Relaxed structures: InAl3P2As2

In InAl3P2As2, one Al atom in 12 (next to 2 As and 2 P) was replaced by Be or Si. All runs used one cell of 32 atoms, in which the atoms and the lattice relaxed.

InAl3P2As2 (P-4m2), relaxed in HSE06 (our DFT code):
{"group": "P-4m2", "cell": {"a": 4.013, "c": 11.374}, "sites": [["Al", "1b", 0.5, 0.5, 0], ["Al", "2e", 0, 0, 0.2324], ["As", "2g", 0, 0.5, 0.3554], ["In", "1c", 0.5, 0.5, 0.5], ["P", "2g", 0, 0.5, 0.884]]}

Be substituting for Al (next to 2 As and 2 P) in InAl3P2As2 (P-4m2), 1 in 12, spin-polarized, relaxed in r2SCAN (our DFT code):
32
Lattice="0 7.8781 0 -8.0032 0 0 4.0016 3.939 11.4356" pbc="T T T"
P -5.997 3.939 1.337
P -2.006 3.939 1.337
P -5.992 7.878 1.303
P -2.012 7.878 1.303
Al 0 3.939 2.642
Al -4.002 7.878 2.631
Al 0 7.878 2.609
Al -4.002 3.939 2.661
As -4.002 1.957 4.088
As 0 1.96 4.065
As -4.002 5.921 4.088
As 0 5.918 4.065
In -1.993 5.966 5.721
In 1.993 5.966 5.721
In -1.993 9.79 5.721
In 1.993 9.79 5.721
As -1.994 3.939 7.387
As 1.994 3.939 7.387
As -1.883 7.878 7.502
As 1.883 7.878 7.502
Al -4.002 7.878 8.744
Al -4.002 3.939 8.79
Al 0 3.939 8.824
Be 0 7.878 8.814
P 0 6.001 10.035
P 0 9.755 10.035
P -4.002 5.918 10.117
P -4.002 9.838 10.117
Al -1.962 5.922 11.393
Al 1.962 5.922 11.393
Al -1.962 9.834 11.393
Al 1.962 9.834 11.393

Be substituting for Al (next to 2 As and 2 P) in InAl3P2As2 (P-4m2), 1 in 12, spin-polarized, relaxed in PBEsol (our DFT code):
32
Lattice="0 7.8935 0 -7.9625 0 0 3.9813 3.9467 11.3827" pbc="T T T"
P -5.965 3.947 1.327
P -1.998 3.947 1.327
P -5.958 7.893 1.285
P -2.004 7.893 1.285
Al 0 3.947 2.63
Al -3.981 7.893 2.62
Al 0 7.893 2.592
Al -3.981 3.947 2.657
As 0 1.962 4.048
As 0 5.931 4.048
As -3.981 1.957 4.076
As -3.981 5.936 4.076
In -1.981 5.982 5.717
In 1.981 5.982 5.717
In -1.981 9.805 5.717
In 1.981 9.805 5.717
As -1.983 3.947 7.341
As 1.983 3.947 7.341
As -1.858 7.893 7.47
As 1.858 7.893 7.47
Al -3.981 7.893 8.7
Al -3.981 3.947 8.75
Al 0 3.947 8.786
Be 0 7.893 8.776
P 0 6.026 9.968
P 0 9.761 9.968
P -3.981 5.932 10.066
P -3.981 9.855 10.066
Al -1.948 5.936 11.337
Al 1.948 5.936 11.337
Al -1.948 9.851 11.337
Al 1.948 9.851 11.337

Be substituting for Al (next to 2 As and 2 P) in InAl3P2As2 (P-4m2), 1 in 12, spin-polarized, relaxed in r2SCAN+rVV10 (our DFT code):
32
Lattice="0 7.8551 0 -7.9835 0 0 3.9917 3.9275 11.4082" pbc="T T T"
P -5.982 3.928 1.336
P -2.001 3.928 1.336
P -5.976 7.855 1.3
P -2.007 7.855 1.3
Al 0 3.928 2.636
Al -3.992 7.855 2.626
Al 0 7.855 2.603
Al -3.992 3.928 2.657
As -3.992 1.951 4.081
As 0 1.954 4.058
As -3.992 5.904 4.081
As 0 5.902 4.058
In -1.987 5.95 5.709
In 1.987 5.95 5.709
In -1.987 9.76 5.709
In 1.987 9.76 5.709
As -1.989 3.928 7.366
As 1.989 3.928 7.366
As -1.875 7.855 7.485
As 1.875 7.855 7.485
Al -3.992 7.855 8.72
Al -3.992 3.928 8.766
Al 0 3.928 8.801
Be 0 7.855 8.791
P 0 5.986 10.008
P 0 9.724 10.008
P -3.992 5.901 10.092
P -3.992 9.809 10.092
Al -1.956 5.905 11.365
Al 1.956 5.905 11.365
Al -1.956 9.805 11.365
Al 1.956 9.805 11.365

Si substituting for Al (next to 2 As and 2 P) in InAl3P2As2 (P-4m2), 1 in 12, spin-polarized, relaxed in r2SCAN (our DFT code):
32
Lattice="0 8.0502 0 -8.0425 0 0 4.0213 4.0251 11.2564" pbc="T T T"
P -6.021 4.025 1.314
P -2.021 4.025 1.314
P -6.01 8.05 1.266
P -2.033 8.05 1.266
Al -4.021 4.025 2.645
Al 0 4.025 2.609
Al -4.021 8.05 2.605
Al 0 8.05 2.566
As -4.021 1.994 4.021
As 0 2 3.977
As -4.021 6.057 4.021
As 0 6.05 3.977
In -1.99 6.039 5.637
In 1.99 6.039 5.637
In -1.99 10.061 5.637
In 1.99 10.061 5.637
As -2.01 4.025 7.264
As 2.01 4.025 7.264
As -1.977 8.05 7.316
As 1.977 8.05 7.316
Al -4.021 4.025 8.648
Al 0 4.025 8.64
Al -4.021 8.05 8.684
Si 0 8.05 8.667
P 0 6.075 9.9
P 0 10.025 9.9
P -4.021 6.036 9.959
P -4.021 10.064 9.959
Al -2.004 6.057 11.241
Al 2.004 6.057 11.241
Al -2.004 10.044 11.241
Al 2.004 10.044 11.241

Si substituting for Al (next to 2 As and 2 P) in InAl3P2As2 (P-4m2), 1 in 12, spin-polarized, relaxed in PBEsol (our DFT code):
32
Lattice="0 8.0343 0 -8.0384 0 0 4.0192 4.0172 11.2047" pbc="T T T"
P -6.018 4.017 1.315
P -2.021 4.017 1.315
P -6.001 8.034 1.251
P -2.037 8.034 1.251
Al 0 8.034 2.534
Al -4.019 4.017 2.638
Al 0 4.017 2.596
Al -4.019 8.034 2.587
As -4.019 1.986 4.011
As 0 1.991 3.956
As -4.019 6.048 4.011
As 0 6.043 3.956
In -1.985 6.027 5.61
In 1.985 6.027 5.61
In -1.985 10.042 5.61
In 1.985 10.042 5.61
As -2.008 4.017 7.23
As 2.008 4.017 7.23
As -1.977 8.034 7.279
As 1.977 8.034 7.279
Al -4.019 4.017 8.612
Al 0 4.017 8.604
Si 0 8.034 8.618
Al -4.019 8.034 8.652
P -4.019 6.024 9.918
P 0 6.075 9.857
P -4.019 10.045 9.918
P 0 9.993 9.857
Al -2.002 6.051 11.192
Al 2.002 6.051 11.192
Al -2.002 10.018 11.192
Al 2.002 10.018 11.192

Si substituting for Al (next to 2 As and 2 P) in InAl3P2As2 (P-4m2), 1 in 12, spin-polarized, relaxed in r2SCAN+rVV10 (our DFT code):
32
Lattice="0 8.0256 0 -8.0214 0 0 4.0107 4.0128 11.226" pbc="T T T"
P -6.005 4.013 1.314
P -2.016 4.013 1.314
P -5.992 8.026 1.262
P -2.029 8.026 1.262
Al -4.011 4.013 2.642
Al 0 4.013 2.603
Al -4.011 8.026 2.599
Al 0 8.026 2.555
As -4.011 1.986 4.014
As 0 1.992 3.966
As -4.011 6.039 4.014
As 0 6.033 3.966
In -1.983 6.021 5.622
In 1.983 6.021 5.622
In -1.983 10.03 5.622
In 1.983 10.03 5.622
As -2.005 4.013 7.243
As 2.005 4.013 7.243
As -1.972 8.026 7.294
As 1.972 8.026 7.294
Al -4.011 4.013 8.623
Al 0 4.013 8.613
Si 0 8.026 8.639
Al -4.011 8.026 8.66
P -4.011 6.018 9.932
P 0 6.061 9.873
P -4.011 10.034 9.932
P 0 9.991 9.873
Al -1.999 6.04 11.212
Al 1.999 6.04 11.212
Al -1.999 10.011 11.212
Al 1.999 10.011 11.212

Si substituting for Al (next to 2 As and 2 P) in InAl3P2As2 (P-4m2), 1 in 12, spin-polarized, relaxed in LDA (CP2K):
32
Lattice="0 7.9776 0 -7.9758 0 0 3.9879 3.9888 11.1386" pbc="T T T"
P -5.956 7.978 1.246
P -2.02 7.978 1.246
P -5.971 3.989 1.307
P -2.005 3.989 1.307
Al 0 7.978 2.524
Al -3.988 3.989 2.624
Al 0 3.989 2.583
Al -3.988 7.978 2.575
As 0 1.978 3.93
As 0 5.999 3.93
As -3.988 1.973 3.983
As -3.988 6.005 3.983
In -1.969 5.984 5.577
In 1.969 5.984 5.577
In -1.969 9.971 5.577
In 1.969 9.971 5.577
As -1.993 3.989 7.189
As 1.993 3.989 7.189
As -1.965 7.978 7.234
As 1.965 7.978 7.234
Al 0 3.989 8.55
Al -3.988 3.989 8.558
Al -3.988 7.978 8.6
Si 0 7.978 8.57
P 0 6.027 9.8
P 0 9.928 9.8
P -3.988 5.981 9.858
P -3.988 9.974 9.858
Al -1.987 6.007 11.126
Al 1.987 6.007 11.126
Al -1.987 9.948 11.126
Al 1.987 9.948 11.126
